Trigonal Pt4SSeTe6 from first principles

This crystal was derived from Mo4SSeTe6 (P3m1; itself made from MoTe2 by substitution) by replacing Mo by Pt.

The geometry is from rev-vdW-DF2 (VASP, 450 eV cutoff) under symmetry constraints.

Computing times, on virtual CPUs of a shared server
Method | k-points | One run
rev-vdW-DF2 (VASP) | 10×10×1 | 5.1 min on 8 CPUs
r2SCAN+rVV10 (VASP) | 10×10×1 | 28 min on 4 CPUs
One run is the wall time to compute the 12-atom cell from scratch, at fixed geometry with those k-points, plus any analysis of its bands, orbitals and charges, which differs between methods.

The cell's proportions changed by 28% as it relaxed. A machine-learned potential finds that this structure, once disturbed, distorts and gains at least 93 meV per atom. The density of states is a broadened average over interpolated bands, and can be 20% or more from the value at the Fermi level itself.

The crystal is trigonal (P3m1). Its primitive cell in fractional coordinates:
a, b, c = 3.791, 3.791, 23.461 Å; α, β, γ = 90°, 90°, 120°
S 0 0 0.1907
Se 0.6667 0.3333 0.8106
Pt 0.6667 0.3333 0.1318
Pt 0 0 0.3667
Pt 0.6667 0.3333 0.6286
Pt 0 0 0.8736
Te 0.6667 0.3333 0.2972
Te 0 0 0.0673
Te 0.6667 0.3333 0.4354
Te 0 0 0.5596
Te 0 0 0.698
Te 0.6667 0.3333 0.9406

Volume per atom (Å³): rev-vdW-DF2 gives 24.34
Density of states within 0.4 eV of E_F (states/eV per atom): rev-vdW-DF2 gives 0.50

It has no band gap in rev-vdW-DF2, and the states at the Fermi level are mainly Pt d and Te p. With 14×14×2 k-points in place of 10×10×1, rev-vdW-DF2 gives a density of states within 0.4 eV of E_F of 0.54 states/eV per atom.